RbNaCO3 (P3m1)

RbNaCO3 was modelled from KNaCO3 (P3m1; itself made from Na2CO3 by substitution) by replacing K by Rb.

VASP relaxed the cell in PBEsol, with PBE PAW potentials (C, O, Na_pv, Rb_sv), a 520 eV cutoff, Gaussian smearing of 0.02 eV. That geometry also served for the hybrid PBE0@PBE (GPAW). A copy was also relaxed with the machine-learned potential SevenNet-l3i5.

Computing times, on virtual CPUs of a shared server
Method | k-points | One run
PBEsol (VASP) | 5×5×4 | not given
PBE0@PBE (GPAW) | 3×3×2 | 80 s on 4 CPUs
SevenNet-l3i5 | n/a | under 1 s on 1 CPU
One run is the wall time to compute the 12-atom cell from scratch, at fixed geometry with those k-points, plus any analysis of its bands, orbitals and charges, which differs between methods.

A machine-learned potential finds that this structure, once disturbed, distorts and gains at least 16 meV per atom. The formation energy's elemental references include diamond-cubic C.

The crystal is trigonal (P3m1). Its primitive cell in extended XYZ format, in Å:
12
Lattice="-2.7792 4.8136 0 -2.7792 -4.8136 0 0 0 7.0823" pbc="T T T"
C 0 0 2.084
C -2.779 1.605 5.049
O -1.125 -0.65 2.098
O -1.653 2.255 5.037
O -2.779 0.304 5.037
O -4.433 -0.65 2.098
O -2.779 -3.514 2.098
O -3.905 2.255 5.037
Na 0 0 4.742
Na -2.779 -1.605 3.571
Rb -2.779 1.605 2.1
Rb -2.779 -1.605 0.001

Method | Band gap (eV) | Formation energy (eV/atom) | Volume per atom (Å³) | Harmonic-mean electron mass (m_e)
PBEsol | 2.96 | −1.768 | 15.79 | 0.601
PBE0@PBE | 5.50 | n/a | n/a | n/a
SevenNet-l3i5 | n/a | −1.718 | 16.55 | n/a

In PBEsol the gap is direct; the valence edge is mainly O p; the conduction edge is mainly Na s, O s and Rb s.

At 0 K, SevenNet-l3i5 finds it unstable, with imaginary vibration at the zone centre (down to 124i cm⁻¹).